Relaxed structures: Sn2SiSe3S

The S and Se atoms of Sn2SiSe3S were arranged in different patterns on the sites that they share. All patterns used one cell of 14 atoms with 8 of these sites, and the atoms and the lattice relaxed.

Sn2SiSe3S (Cm), Cm order with 56% unlike pairs, relaxed in r2SCAN (VASP):
{"group": "Cm", "cell": {"a": 9.898, "b": 7.778, "c": 6.258, "beta": 117.8}, "sites": [["S", "2a", 0.3647, 0, 0.1079], ["Se", "2a", 0.0915, 0.5, 0.8031], ["Se", "4b", 0.2551, 0.2553, 0.4562], ["Si", "2a", 0.3599, 0, 0.4484], ["Sn", "4b", 0.4973, 0.2658, 0.0114]]}

Sn2SiSe3S (Cm), Cm order with 56% unlike pairs, relaxed in PBEsol (VASP):
{"group": "Cm", "cell": {"a": 9.382, "b": 7.614, "c": 6.176, "beta": 117.82}, "sites": [["S", "2a", 0.3441, 0, 0.0887], ["Se", "2a", 0.1113, 0.5, 0.8158], ["Se", "4b", 0.2589, 0.2613, 0.4709], ["Si", "2a", 0.3663, 0, 0.4536], ["Sn", "4b", 0.4906, 0.2717, 0.9973]]}

Sn2SiSe3S (Cm), Cm order with 56% unlike pairs, relaxed in HSE06 (VASP):
{"group": "Cm", "cell": {"a": 10.097, "b": 7.811, "c": 6.272, "beta": 118.17}, "sites": [["S", "2a", 0.3715, 0, 0.1145], ["Se", "2a", 0.0851, 0.5, 0.8027], ["Se", "4b", 0.2553, 0.2537, 0.4516], ["Si", "2a", 0.3586, 0, 0.4467], ["Sn", "4b", 0.4975, 0.2645, 0.0137]]}

Sn2SiSe3S (Cc), relaxed in PBEsol (VASP):
{"group": "Cc", "cell": {"a": 11.153, "b": 7.551, "c": 9.362, "beta": 103.89}, "sites": [["S", "4a", 0.0033, 0.0878, 0.4676], ["Se", "4a", 0.0301, 0.4279, 0.0759], ["Se", "4a", 0.2077, 0.226, 0.7902], ["Se", "4a", 0.3346, 0.2436, 0.2079], ["Si", "4a", 0.0168, 0.2827, 0.6322], ["Sn", "4a", 0.2535, 0.0582, 0.5068], ["Sn", "4a", 0.2568, 0.4983, 0.993]]}

Sn2SiSe3S (Cc), relaxed in HSE06 (VASP):
{"group": "Cc", "cell": {"a": 11.474, "b": 7.743, "c": 9.616, "beta": 105.08}, "sites": [["S", "4a", 0.0121, 0.1002, 0.4663], ["Se", "4a", 0.04, 0.434, 0.0826], ["Se", "4a", 0.196, 0.2118, 0.7975], ["Se", "4a", 0.3415, 0.2362, 0.1948], ["Si", "4a", 0.0197, 0.2839, 0.6281], ["Sn", "4a", 0.2458, 0.4817, 0.991], ["Sn", "4a", 0.2477, 0.0684, 0.5133]]}

Sn2SiSe3S (Cm), Cm order with 39% unlike pairs, unstable to distortion according to a learned potential, relaxed in r2SCAN (VASP):
{"group": "Cm", "cell": {"a": 11.796, "b": 7.785, "c": 9.94, "beta": 110.56}, "sites": [["S", "2a", 0.1028, 0.5, 0.1875], ["S", "2a", 0.4403, 0.5, 0.3139], ["Se", "2a", 0.0944, 0, 0.6919], ["Se", "2a", 0.4632, 0, 0.798], ["Se", "4b", 0.2596, 0.2539, 0.5184], ["Se", "4b", 0.2647, 0.2482, 0.0279], ["Si", "2a", 0.2679, 0, 0.6297], ["Si", "2a", 0.2694, 0.5, 0.1403], ["Sn", "4b", 0.0232, 0.2367, 0.0037], ["Sn", "4b", 0.4863, 0.2327, 0.4929]]}

Sn2SiSe3S (Cm), Cm order with 39% unlike pairs, unstable to distortion according to a learned potential, relaxed in PBEsol (VASP):
{"group": "Cm", "cell": {"a": 11.514, "b": 7.604, "c": 9.377, "beta": 107.76}, "sites": [["S", "2a", 0.1043, 0.5, 0.1969], ["S", "2a", 0.4512, 0.5, 0.3029], ["Se", "2a", 0.0837, 0, 0.7038], ["Se", "2a", 0.4635, 0, 0.7939], ["Se", "4b", 0.2537, 0.2604, 0.5171], ["Se", "4b", 0.2698, 0.2399, 0.0205], ["Si", "2a", 0.263, 0, 0.6349], ["Si", "2a", 0.2732, 0.5, 0.1377], ["Sn", "4b", 0.0178, 0.2275, 0.0077], ["Sn", "4b", 0.492, 0.2265, 0.4932]]}

Sn2SiSe3S (Cm), Cm order with 39% unlike pairs, unstable to distortion according to a learned potential, relaxed in HSE06 (VASP) (doubtful: it relaxed to a cell whose proportions differ from the given one's by over 8%):
{"group": "Cm", "cell": {"a": 11.928, "b": 7.857, "c": 10.862, "beta": 115.36}, "sites": [["S", "2a", 0.0705, 0, 0.6639], ["S", "2a", 0.4115, 0, 0.8374], ["Se", "2a", 0.0241, 0.5, 0.2116], ["Se", "2a", 0.3888, 0.5, 0.3145], ["Se", "4b", 0.2335, 0.2489, 0.9499], ["Se", "4b", 0.2404, 0.2485, 0.4833], ["Si", "2a", 0.2262, 0.5, 0.3788], ["Si", "2a", 0.2355, 0, 0.8497], ["Sn", "4b", 0.0159, 0.2658, 0.499], ["Sn", "4b", 0.4791, 0.2548, 0.0163]]}

Sn2SiSe3S (Cm), Cm order with 33% unlike pairs, unstable to distortion according to a learned potential, relaxed in r2SCAN (VASP):
{"group": "Cm", "cell": {"a": 11.574, "b": 7.712, "c": 9.898, "beta": 106.97}, "sites": [["S", "4b", 0.2737, 0.262, 0.0228], ["Se", "2a", 0.0885, 0, 0.6951], ["Se", "2a", 0.0956, 0.5, 0.192], ["Se", "2a", 0.4529, 0, 0.805], ["Se", "2a", 0.4584, 0.5, 0.3003], ["Se", "4b", 0.2652, 0.2552, 0.5237], ["Si", "2a", 0.2679, 0, 0.6347], ["Si", "2a", 0.2735, 0.5, 0.1265], ["Sn", "4b", 0.4961, 0.273, 0.0014], ["Sn", "4b", 0.4995, 0.2292, 0.4989]]}

Sn2SiSe3S (Cm), Cm order with 33% unlike pairs, unstable to distortion according to a learned potential, relaxed in PBEsol (VASP):
{"group": "Cm", "cell": {"a": 11.322, "b": 7.594, "c": 9.439, "beta": 105.35}, "sites": [["S", "4b", 0.265, 0.2584, 0.0173], ["Se", "2a", 0.0839, 0, 0.7068], ["Se", "2a", 0.0891, 0.5, 0.2054], ["Se", "2a", 0.4623, 0, 0.7958], ["Se", "2a", 0.4636, 0.5, 0.2921], ["Se", "4b", 0.2612, 0.2597, 0.5197], ["Si", "2a", 0.2666, 0, 0.6377], ["Si", "2a", 0.2693, 0.5, 0.1278], ["Sn", "4b", 0.0046, 0.223, 0.0034], ["Sn", "4b", 0.0046, 0.2772, 0.5003]]}

Sn2SiSe3S (Cm), Cm order with 33% unlike pairs, unstable to distortion according to a learned potential, relaxed in HSE06 (VASP):
{"group": "Cm", "cell": {"a": 11.581, "b": 7.752, "c": 9.976, "beta": 107.09}, "sites": [["S", "4b", 0.2749, 0.2635, 0.0246], ["Se", "2a", 0.0884, 0, 0.6909], ["Se", "2a", 0.0957, 0.5, 0.1887], ["Se", "2a", 0.4505, 0, 0.807], ["Se", "2a", 0.4568, 0.5, 0.3017], ["Se", "4b", 0.2665, 0.2535, 0.5246], ["Si", "2a", 0.2684, 0, 0.6339], ["Si", "2a", 0.2742, 0.5, 0.1267], ["Sn", "4b", 0.4956, 0.2717, 0.0015], ["Sn", "4b", 0.4987, 0.2306, 0.4985]]}
